Relaxed structures: Si6GeSn5

Biaxial strain was applied to Si6GeSn5 in the (0001) plane. Positive strain is tensile. Indices refer to the conventional cell of the ordered crystal (P3m1). The atoms and the rest of the lattice relaxed, so that the only stress is the imposed one.

Si6GeSn5 (P3m1), -1% biaxial strain in the (0001) plane, relaxed in PBE (VASP):
{"group": "P3m1", "cell": {"a": 4.173, "c": 20.992}, "sites": [["Ge", "1a", 0, 0, 0.3073], ["Si", "1a", 0, 0, 0.1918], ["Si", "1a", 0, 0, 0.5364], ["Si", "1a", 0, 0, 0.6499], ["Si", "1b", "1/3", "2/3", 0.0218], ["Si", "1b", "1/3", "2/3", 0.6829], ["Si", "1b", "1/3", "2/3", 0.7965], ["Sn", "1a", 0, 0, 0.8411], ["Sn", "1a", 0, 0, 0.9774], ["Sn", "1b", "1/3", "2/3", 0.147], ["Sn", "1b", "1/3", "2/3", 0.3559], ["Sn", "1b", "1/3", "2/3", 0.4919]]}

Si6GeSn5 (P3m1), -2% biaxial strain in the (0001) plane, relaxed in PBE (VASP):
{"group": "P3m1", "cell": {"a": 4.131, "c": 21.069}, "sites": [["Ge", "1a", 0, 0, 0.3069], ["Si", "1a", 0, 0, 0.1922], ["Si", "1a", 0, 0, 0.5369], ["Si", "1a", 0, 0, 0.6499], ["Si", "1b", "1/3", "2/3", 0.0222], ["Si", "1b", "1/3", "2/3", 0.6831], ["Si", "1b", "1/3", "2/3", 0.796], ["Sn", "1a", 0, 0, 0.8414], ["Sn", "1a", 0, 0, 0.9769], ["Sn", "1b", "1/3", "2/3", 0.1466], ["Sn", "1b", "1/3", "2/3", 0.3563], ["Sn", "1b", "1/3", "2/3", 0.4916]]}

Si6GeSn5 (P3m1), -3% biaxial strain in the (0001) plane, relaxed in PBE (VASP):
{"group": "P3m1", "cell": {"a": 4.089, "c": 21.152}, "sites": [["Ge", "1a", 0, 0, 0.3065], ["Si", "1a", 0, 0, 0.1925], ["Si", "1a", 0, 0, 0.5375], ["Si", "1a", 0, 0, 0.6498], ["Si", "1b", "1/3", "2/3", 0.0225], ["Si", "1b", "1/3", "2/3", 0.6832], ["Si", "1b", "1/3", "2/3", 0.7955], ["Sn", "1a", 0, 0, 0.8417], ["Sn", "1a", 0, 0, 0.9765], ["Sn", "1b", "1/3", "2/3", 0.1462], ["Sn", "1b", "1/3", "2/3", 0.3568], ["Sn", "1b", "1/3", "2/3", 0.4913]]}

Si6GeSn5 (P3m1), -3% biaxial strain in the (0001) plane, other dimensions held, relaxed in PBE (VASP):
{"group": "P3m1", "cell": {"a": 4.089, "c": 20.921}, "sites": [["Ge", "1a", 0, 0, 0.3068], ["Si", "1a", 0, 0, 0.1923], ["Si", "1a", 0, 0, 0.5371], ["Si", "1a", 0, 0, 0.65], ["Si", "1b", "1/3", "2/3", 0.0223], ["Si", "1b", "1/3", "2/3", 0.6829], ["Si", "1b", "1/3", "2/3", 0.7959], ["Sn", "1a", 0, 0, 0.8416], ["Sn", "1a", 0, 0, 0.9767], ["Sn", "1b", "1/3", "2/3", 0.1464], ["Sn", "1b", "1/3", "2/3", 0.3566], ["Sn", "1b", "1/3", "2/3", 0.4914]]}
